Relaxed structures: TiB2

In TiB2, one Ti atom in 18 was replaced by Mn or Zr. All runs used one cell of 54 atoms, in which the atoms and the lattice relaxed.

TiB2 (P-3m1), relaxed in r2SCAN (our DFT code):
{"group": "P-3m1", "cell": {"a": 3.025, "c": 3.222}, "sites": [["B", "2d", "1/3", "2/3", 0.4997], ["Ti", "1a", 0, 0, 0]]}

TiB2 (P-3m1), relaxed in PBEsol (our DFT code):
{"group": "P-3m1", "cell": {"a": 3.017, "c": 3.185}, "sites": [["B", "2d", "1/3", "2/3", 0.4997], ["Ti", "1a", 0, 0, 0]]}

TiB2 (P-3m1), relaxed in vdW-DF3-opt2 (Quantum ESPRESSO):
{"group": "P-3m1", "cell": {"a": 3.022, "c": 3.21}, "sites": [["B", "2d", "1/3", "2/3", 0.4997], ["Ti", "1a", 0, 0, 0]]}

TiB2 (P-3m1), relaxed in r2SCAN+rVV10 (our DFT code):
{"group": "P-3m1", "cell": {"a": 3.023, "c": 3.215}, "sites": [["B", "2d", "1/3", "2/3", 0.4997], ["Ti", "1a", 0, 0, 0]]}

TiB2 (P-3m1), relaxed in HSE06 (our DFT code):
{"group": "P-3m1", "cell": {"a": 3.015, "c": 3.199}, "sites": [["B", "2d", "1/3", "2/3", 0.4996], ["Ti", "1a", 0, 0, 0]]}

TiB2 (P-3m1), relaxed in HISS (our DFT code):
{"group": "P-3m1", "cell": {"a": 3.002, "c": 3.187}, "sites": [["B", "2d", "1/3", "2/3", 0.4996], ["Ti", "1a", 0, 0, 0]]}

Mn substituting for Ti in TiB2 (P-3m1), 1 in 18, spin-polarized, relaxed in r2SCAN (our DFT code):
{"group": "R-3m", "cell": {"a": 9.072, "c": 19.326}, "sites": [["B", "18h", 0.1108, 0.5554, 0.4167], ["B", "18h", 0.1109, 0.2219, 0.9166], ["B", "18h", 0.111, 0.5555, 0.2499], ["B", "18h", 0.111, 0.5555, 0.9168], ["B", "18h", 0.1111, 0.2221, 0.0837], ["B", "18h", 0.1111, 0.5555, 0.0832], ["Mn", "3a", 0, 0, 0], ["Ti", "3b", 0, 0, 0.5], ["Ti", "6c", 0, 0, 0.167], ["Ti", "6c", 0, 0, 0.3334], ["Ti", "18f", 0, 0.3326, 0], ["Ti", "18g", 0, 0.3334, 0.5]]}

Mn substituting for Ti in TiB2 (P-3m1), 1 in 18, spin-polarized, relaxed in PBEsol (our DFT code):
{"group": "R-3m", "cell": {"a": 9.045, "c": 19.036}, "sites": [["B", "18h", 0.1106, 0.2212, 0.9171], ["B", "18h", 0.1107, 0.2214, 0.0833], ["B", "18h", 0.1107, 0.5554, 0.4165], ["B", "18h", 0.1108, 0.5554, 0.25], ["B", "18h", 0.111, 0.5555, 0.0831], ["B", "18h", 0.111, 0.5555, 0.9169], ["Mn", "3a", 0, 0, 0], ["Ti", "3b", 0, 0, 0.5], ["Ti", "6c", 0, 0, 0.1668], ["Ti", "6c", 0, 0, 0.3334], ["Ti", "18f", 0, 0.3326, 0], ["Ti", "18g", 0, 0.3336, 0.5]]}

Mn substituting for Ti in TiB2 (P-3m1), 1 in 18, spin-polarized, relaxed in r2SCAN+rVV10 (our DFT code):
{"group": "R-3m", "cell": {"a": 9.064, "c": 19.283}, "sites": [["B", "18h", 0.1108, 0.5554, 0.4167], ["B", "18h", 0.1109, 0.2218, 0.9166], ["B", "18h", 0.1109, 0.5555, 0.2499], ["B", "18h", 0.111, 0.5555, 0.9168], ["B", "18h", 0.111, 0.2221, 0.0836], ["B", "18h", 0.1111, 0.5555, 0.0832], ["Mn", "3a", 0, 0, 0], ["Ti", "3b", 0, 0, 0.5], ["Ti", "6c", 0, 0, 0.167], ["Ti", "6c", 0, 0, 0.3334], ["Ti", "18f", 0, 0.3326, 0], ["Ti", "18g", 0, 0.3334, 0.5]]}

Mn substituting for Ti in TiB2 (P-3m1), 1 in 18, spin-polarized, relaxed in HSE06 (our DFT code):
{"group": "R-3m", "cell": {"a": 9.046, "c": 19.231}, "sites": [["B", "18h", 0.1107, 0.5553, 0.7507], ["B", "18h", 0.1108, 0.5554, 0.5827], ["B", "18h", 0.111, 0.5555, 0.9167], ["B", "18h", 0.111, 0.5555, 0.4168], ["B", "18h", 0.1111, 0.5555, 0.0832], ["B", "18h", 0.1111, 0.2222, 0.5831], ["Mn", "3a", 0, 0, 0], ["Ti", "3b", 0, 0, 0.5], ["Ti", "6c", 0, 0, 0.1673], ["Ti", "6c", 0, 0, 0.3333], ["Ti", "18f", 0, 0.3325, 0], ["Ti", "18g", 0, 0.3333, 0.5]]}

Mn substituting for Ti in TiB2 (P-3m1), 1 in 18, spin-polarized, relaxed in HISS (our DFT code):
{"group": "R-3m", "cell": {"a": 9.009, "c": 19.171}, "sites": [["B", "18h", 0.1105, 0.5552, 0.7508], ["B", "18h", 0.1105, 0.5553, 0.5826], ["B", "18h", 0.111, 0.5555, 0.9167], ["B", "18h", 0.111, 0.2221, 0.583], ["B", "18h", 0.1111, 0.5555, 0.0832], ["B", "18h", 0.1111, 0.5555, 0.4169], ["Mn", "3a", 0, 0, 0], ["Ti", "3b", 0, 0, 0.5], ["Ti", "6c", 0, 0, 0.1674], ["Ti", "6c", 0, 0, 0.3333], ["Ti", "18f", 0, 0.3324, 0], ["Ti", "18g", 0, 0.3333, 0.5]]}

Zr substituting for Ti in TiB2 (P-3m1), 1 in 18, relaxed in r2SCAN (our DFT code):
{"group": "R-3m", "cell": {"a": 9.101, "c": 19.471}, "sites": [["B", "18h", 0.1085, 0.5543, 0.7518], ["B", "18h", 0.1086, 0.5543, 0.5814], ["B", "18h", 0.1107, 0.2214, 0.5831], ["B", "18h", 0.1108, 0.2215, 0.7502], ["B", "18h", 0.111, 0.2221, 0.4168], ["B", "18h", 0.1111, 0.5556, 0.9165], ["Ti", "3b", 0, 0, 0.5], ["Ti", "6c", 0, 0, 0.1671], ["Ti", "6c", 0, 0, 0.3333], ["Ti", "18f", 0, 0.3344, 0], ["Ti", "18g", 0, 0.3326, 0.5], ["Zr", "3a", 0, 0, 0]]}

Zr substituting for Ti in TiB2 (P-3m1), 1 in 18, relaxed in PBEsol (our DFT code):
{"group": "R-3m", "cell": {"a": 9.078, "c": 19.244}, "sites": [["B", "18h", 0.1086, 0.5543, 0.7518], ["B", "18h", 0.1086, 0.5543, 0.5814], ["B", "18h", 0.1107, 0.2213, 0.5831], ["B", "18h", 0.1108, 0.2215, 0.7502], ["B", "18h", 0.111, 0.2221, 0.4167], ["B", "18h", 0.1111, 0.5555, 0.9166], ["Ti", "3b", 0, 0, 0.5], ["Ti", "6c", 0, 0, 0.1672], ["Ti", "6c", 0, 0, 0.3333], ["Ti", "18f", 0, 0.3342, 0], ["Ti", "18g", 0, 0.3325, 0.5], ["Zr", "3a", 0, 0, 0]]}

Zr substituting for Ti in TiB2 (P-3m1), 1 in 18, relaxed in vdW-DF3-opt2 (Quantum ESPRESSO):
{"group": "R-3m", "cell": {"a": 9.092, "c": 19.396}, "sites": [["B", "18h", 0.1086, 0.5543, 0.7518], ["B", "18h", 0.1086, 0.5543, 0.5814], ["B", "18h", 0.1107, 0.2213, 0.5831], ["B", "18h", 0.1108, 0.2215, 0.7502], ["B", "18h", 0.111, 0.2221, 0.4168], ["B", "18h", 0.1111, 0.5555, 0.9166], ["Ti", "3b", 0, 0, 0.5], ["Ti", "6c", 0, 0, 0.1671], ["Ti", "6c", 0, 0, 0.3333], ["Ti", "18f", 0, 0.3343, 0], ["Ti", "18g", 0, 0.3326, 0.5], ["Zr", "3a", 0, 0, 0]]}

Zr substituting for Ti in TiB2 (P-3m1), 1 in 18, relaxed in r2SCAN+rVV10 (our DFT code):
{"group": "R-3m", "cell": {"a": 9.094, "c": 19.431}, "sites": [["B", "18h", 0.1085, 0.5543, 0.7518], ["B", "18h", 0.1086, 0.5543, 0.5814], ["B", "18h", 0.1107, 0.2214, 0.5831], ["B", "18h", 0.1108, 0.2215, 0.7502], ["B", "18h", 0.111, 0.2221, 0.4168], ["B", "18h", 0.1111, 0.5556, 0.9166], ["Ti", "3b", 0, 0, 0.5], ["Ti", "6c", 0, 0, 0.1671], ["Ti", "6c", 0, 0, 0.3333], ["Ti", "18f", 0, 0.3343, 0], ["Ti", "18g", 0, 0.3326, 0.5], ["Zr", "3a", 0, 0, 0]]}

Zr substituting for Ti in TiB2 (P-3m1), 1 in 18, relaxed in HSE06 (our DFT code):
{"group": "R-3m", "cell": {"a": 9.071, "c": 19.331}, "sites": [["B", "18h", 0.1086, 0.5543, 0.7518], ["B", "18h", 0.1086, 0.5543, 0.5814], ["B", "18h", 0.1107, 0.2213, 0.5831], ["B", "18h", 0.1108, 0.2215, 0.7502], ["B", "18h", 0.111, 0.2221, 0.4168], ["B", "18h", 0.1111, 0.5556, 0.9165], ["Ti", "3b", 0, 0, 0.5], ["Ti", "6c", 0, 0, 0.1671], ["Ti", "6c", 0, 0, 0.3333], ["Ti", "18f", 0, 0.3344, 0], ["Ti", "18g", 0, 0.3326, 0.5], ["Zr", "3a", 0, 0, 0]]}

Zr substituting for Ti in TiB2 (P-3m1), 1 in 18, relaxed in HISS (our DFT code):
{"group": "R-3m", "cell": {"a": 9.033, "c": 19.261}, "sites": [["B", "18h", 0.1085, 0.5542, 0.7518], ["B", "18h", 0.1085, 0.5543, 0.5813], ["B", "18h", 0.1107, 0.2213, 0.5831], ["B", "18h", 0.1108, 0.2215, 0.7502], ["B", "18h", 0.111, 0.2221, 0.4168], ["B", "18h", 0.1111, 0.2222, 0.2498], ["Ti", "3b", 0, 0, 0.5], ["Ti", "6c", 0, 0, 0.1671], ["Ti", "6c", 0, 0, 0.3333], ["Ti", "18f", 0, 0.3344, 0], ["Ti", "18g", 0, 0.3326, 0.5], ["Zr", "3a", 0, 0, 0]]}
